Relaxed structures: MoWAl10

In MoWAl10, every Mo atom was replaced by Ti, Nb or Ta. Each began in the structure of MoWAl10, and the atoms and the lattice relaxed within its symmetry.

MoWAl10 (P312), relaxed in r2SCAN:
{"group": "P312", "cell": {"a": 4.871, "c": 8.832}, "sites": [["Al", "1b", 0, 0, 0.5], ["Al", "1c", "1/3", "2/3", 0], ["Al", "1d", "1/3", "2/3", 0.5], ["Al", "1e", "2/3", "1/3", 0], ["Al", "6l", 0.3338, 0.004, 0.7503], ["Mo", "1a", 0, 0, 0], ["W", "1f", "2/3", "1/3", 0.5]]}

MoWAl10 (P312), relaxed in HSE06:
{"group": "P312", "cell": {"a": 4.88, "c": 8.823}, "sites": [["Al", "1b", 0, 0, 0.5], ["Al", "1c", "1/3", "2/3", 0], ["Al", "1d", "1/3", "2/3", 0.5], ["Al", "1e", "2/3", "1/3", 0], ["Al", "6l", 0.3335, 0.005, 0.7505], ["Mo", "1a", 0, 0, 0], ["W", "1f", "2/3", "1/3", 0.5]]}

TiWAl10 (P312), spin-polarized, relaxed in r2SCAN:
{"group": "P312", "cell": {"a": 4.895, "c": 8.966}, "sites": [["Al", "1b", 0, 0, 0.5], ["Al", "1c", "1/3", "2/3", 0], ["Al", "1d", "1/3", "2/3", 0.5], ["Al", "1e", "2/3", "1/3", 0], ["Al", "6l", 0.3381, 0.0048, 0.7477], ["Ti", "1a", 0, 0, 0], ["W", "1f", "2/3", "1/3", 0.5]]}

TiWAl10 (P312), spin-polarized, relaxed in HSE06:
{"group": "P312", "cell": {"a": 4.906, "c": 8.984}, "sites": [["Al", "1b", 0, 0, 0.5], ["Al", "1c", "1/3", "2/3", 0], ["Al", "1d", "1/3", "2/3", 0.5], ["Al", "1e", "2/3", "1/3", 0], ["Al", "6l", 0.3382, 0.0058, 0.7472], ["Ti", "1a", 0, 0, 0], ["W", "1f", "2/3", "1/3", 0.5]]}

NbWAl10 (P312), relaxed in r2SCAN:
{"group": "P312", "cell": {"a": 4.911, "c": 8.928}, "sites": [["Al", "1b", 0, 0, 0.5], ["Al", "1c", "1/3", "2/3", 0], ["Al", "1d", "1/3", "2/3", 0.5], ["Al", "1e", "2/3", "1/3", 0], ["Al", "6l", 0.3392, 0.0039, 0.7484], ["Nb", "1a", 0, 0, 0], ["W", "1f", "2/3", "1/3", 0.5]]}

NbWAl10 (P312), relaxed in HSE06:
{"group": "P312", "cell": {"a": 4.921, "c": 8.927}, "sites": [["Al", "1b", 0, 0, 0.5], ["Al", "1c", "1/3", "2/3", 0], ["Al", "1d", "1/3", "2/3", 0.5], ["Al", "1e", "2/3", "1/3", 0], ["Al", "6l", 0.3391, 0.0047, 0.7486], ["Nb", "1a", 0, 0, 0], ["W", "1f", "2/3", "1/3", 0.5]]}

TaWAl10 (P312), relaxed in r2SCAN:
{"group": "P312", "cell": {"a": 4.908, "c": 8.918}, "sites": [["Al", "1b", 0, 0, 0.5], ["Al", "1c", "1/3", "2/3", 0], ["Al", "1d", "1/3", "2/3", 0.5], ["Al", "1e", "2/3", "1/3", 0], ["Al", "6l", 0.3384, 0.0041, 0.7486], ["Ta", "1a", 0, 0, 0], ["W", "1f", "2/3", "1/3", 0.5]]}

TaWAl10 (P312), relaxed in HSE06:
{"group": "P312", "cell": {"a": 4.92, "c": 8.924}, "sites": [["Al", "1b", 0, 0, 0.5], ["Al", "1c", "1/3", "2/3", 0], ["Al", "1d", "1/3", "2/3", 0.5], ["Al", "1e", "2/3", "1/3", 0], ["Al", "6l", 0.3387, 0.005, 0.7485], ["Ta", "1a", 0, 0, 0], ["W", "1f", "2/3", "1/3", 0.5]]}
